Relaxed structures: K2TeCl6

Hydrostatic pressure was applied to K2TeCl6. The atoms and the lattice relaxed at each pressure.

K2TeCl6 (Fm-3m), at 1 GPa, relaxed in PBEsol (VASP):
{"group": "Fm-3m", "cell": {"a": 9.889}, "sites": [["Cl", "24e", 0, 0, 0.2551], ["K", "8c", 0.25, 0.25, 0.25], ["Te", "4a", 0, 0, 0]]}

K2TeCl6 (Fm-3m), at 2 GPa, relaxed in PBEsol (VASP):
{"group": "Fm-3m", "cell": {"a": 9.753}, "sites": [["Cl", "24e", 0, 0, 0.2576], ["K", "8c", 0.25, 0.25, 0.25], ["Te", "4a", 0, 0, 0]]}

K2TeCl6 (Fm-3m), at 4 GPa, relaxed in PBEsol (VASP):
{"group": "Fm-3m", "cell": {"a": 9.559}, "sites": [["Cl", "24e", 0, 0, 0.261], ["K", "8c", 0.25, 0.25, 0.25], ["Te", "4a", 0, 0, 0]]}
